Zr6Mn7Al16 (Fm-3m)

The starting structure is that of Zr6Ru7Ga16 (Fm-3m), with Ru replaced by Mn, and Ga replaced by Al.

Method
VASP relaxed the atoms and the lattice in PBE, with PBE PAW potentials (Al, Mn_pv, Zr_sv), a 520 eV cutoff, Gaussian smearing of 0.1 eV and 4×4×4 k-points along the computed cell's own vectors. The spins are collinear and spin–orbit coupling is left out, so no moment has an orbital part. An atom's moment is the part within a sphere round it, so the atoms' moments needn't add up to the cell's. In a test, such moments on V to Ni lay typically 0.2 to 0.4 μB from measured ordered moments. In a test, a search of spin orders like the one below ended with antiparallel spins for three in four known antiferromagnets, and with parallel ones for seven in eight ferromagnets.

Computing times, on virtual CPUs of a shared server
Method | k-points | Work | Runs | Total CPU time
PBE (VASP) | 4×4×4 | 1 cell of 29 atoms, relaxed | 5 | 4.8 h
A total includes any relaxation, mostly from another method's geometry, and further runs for band edges, spin states, other properties or references, whose cells and meshes can differ.

The PBE formation energy is against the pure elements, each relaxed by the same method, and has no fitted corrections. In a test on known compounds, such values lay typically 0.05 eV per atom from measured enthalpies, and over 0.18 in one case of ten. It doesn't show whether the crystal is stable against other compounds.

Structure
The crystal is cubic (Fm-3m). Its 29-atom cell in extended XYZ format, in Å:
29
Lattice="0 6.1509 6.1509 6.1509 0 6.1509 6.1509 6.1509 0" pbc="T T T"
Al 7.607 7.607 10.845
Al 7.607 10.845 7.607
Al 10.845 7.607 7.607
Al 10.845 10.845 10.845
Al 4.694 4.694 1.457
Al 4.694 1.457 4.694
Al 1.457 4.694 4.694
Al 1.457 1.457 1.457
Al 4.134 4.134 8.168
Al 4.134 8.168 4.134
Al 8.168 4.134 4.134
Al 8.168 8.168 8.168
Al 8.168 8.168 4.134
Al 8.168 4.134 8.168
Al 4.134 8.168 8.168
Al 4.134 4.134 4.134
Mn 0 0 0
Mn 3.075 3.075 0
Mn 3.075 6.151 3.075
Mn 6.151 3.075 3.075
Mn 3.075 3.075 6.151
Mn 3.075 0 3.075
Mn 0 3.075 3.075
Zr 6.151 6.151 8.605
Zr 6.151 3.697 6.151
Zr 3.697 6.151 6.151
Zr 6.151 6.151 3.697
Zr 6.151 8.605 6.151
Zr 8.605 6.151 6.151

Spin moments in μB, in the same order of atoms:
PBE: −0.02 −0.02 −0.02 −0.02 −0.02 −0.02 −0.02 −0.02 −0.02 −0.02 −0.02 −0.02 −0.02 −0.02 −0.02 −0.02 1.60 2.51 2.51 2.51 2.51 2.51 2.51 0.00 0.00 0.00 0.00 0.00 0.00

Results
Net spin moment of the 29-atom cell: PBE gives 17.35 μB
Formation energy: PBE gives −0.361 eV/atom
Volume: PBE gives 16.05 Å³ per atom

In PBE the state given has parallel spins, and no gap or one of under 0.1 eV. Its spins started with sizes of 4 μB on Mn. The crystal was first relaxed from a start with parallel spins, and two other patterns of signs were then tried at that geometry. The first state is the one given. The nearest other had antiparallel spins that don't cancel, with a net moment of 11.21 μB for this cell, and lay 16 meV per atom of Mn above it. An order that wasn't tried may lie lower. The relaxation kept the symmetry of the atoms and their starting spins. Any distortions of under 0.02 Å were then averaged out.